Orthorhombic Mn4O3F5 from first principles

The starting structure is Materials Project mp-752492.

Method
VASP relaxed the atoms and the lattice in PBE+U, with PBE PAW potentials (O, F, Mn_pv), a 520 eV cutoff, Gaussian smearing of 0.05 eV, U = 3.9 eV on Mn d and 5×5×5 k-points along the computed cell's own vectors. r2SCAN was run once at that geometry, with no U, from the same starting spins. The spins are collinear and spin–orbit coupling is left out, so no moment has an orbital part. An atom's moment is the part within a sphere round it, so the atoms' moments needn't add up to the cell's. In a test, such moments on V to Ni lay typically 0.2 to 0.4 μB from measured ordered moments. In a test, a search of spin orders like the one below ended with antiparallel spins for three in four known antiferromagnets, and with parallel ones for seven in eight ferromagnets.

Computing times, on virtual CPUs of a shared Intel Xeon server
Method | k-points | Work | Runs | Total CPU time
PBE+U (VASP) | 5×5×5 | 1 cell of 12 atoms, relaxed | 5 | 2 h
r2SCAN (VASP) | 5×5×5 | 1 cell of 12 atoms, fixed geometry | 1 | 60 min
A total includes any relaxation, mostly from another method's geometry, and further runs for band edges, spin states, other properties or references, whose cells and meshes can differ.

In a metal, r2SCAN tends to overstate moments. The PBE+U formation energy is against the pure elements, each relaxed by the same method but with no U on Mn. It includes the fitted corrections of Wang et al. (2021) that the Materials Project uses: −0.687 eV for each O, −0.462 eV for each F and −1.668 eV for each Mn. In a test on known compounds, such values lay typically 0.05 eV per atom from measured enthalpies, and over 0.18 in one case of ten. It doesn't show whether the crystal is stable against other compounds.

Structure
The crystal is orthorhombic (Imm2). Its 12-atom cell in extended XYZ format, in Å:
12
Lattice="-3.1276 3.6077 3.2177 3.1276 -3.6077 3.2177 3.1276 3.6077 -3.2177" pbc="T T T"
O 3.128 0 2.057
O 0 0 1.882
O 0 0 4.429
F -1.576 2.229 3.212
F 1.576 2.229 3.212
F 0 3.608 1.311
F 1.552 1.378 -0.006
F 4.704 1.378 -0.006
Mn 1.62 3.608 -0.049
Mn 1.508 0 3.169
Mn 3.128 0 0.147
Mn 0 0 6.382

Spin moments in μB, in the same order of atoms:
PBE+U: −0.16 −0.14 −0.10 0.04 0.04 −0.01 0.04 0.04 4.14 4.14 4.35 4.10
r2SCAN: −0.07 −0.05 −0.02 0.07 0.07 0.02 0.07 0.07 4.02 4.02 4.22 4.01

Results
Net spin moment of the 12-atom cell: PBE+U gives 17.00 μB, r2SCAN gives 17.00 μB
Formation energy: PBE+U gives −2.490 eV/atom
Volume: PBE+U gives 12.10 Å³ per atom

In PBE+U the state given has parallel spins, and no gap or one of under 0.1 eV. Its spins started with sizes of 5 μB on Mn. The crystal was first relaxed from a start with parallel spins, and two other patterns of signs were then tried at that geometry. The first state is the one given. The nearest other had antiparallel spins that don't cancel, with a net moment of 0.44 μB for this cell, and lay 82 meV per atom of Mn above it. An order that wasn't tried may lie lower. The relaxation kept the symmetry of the atoms and their starting spins. Any distortions of under 0.02 Å were then averaged out.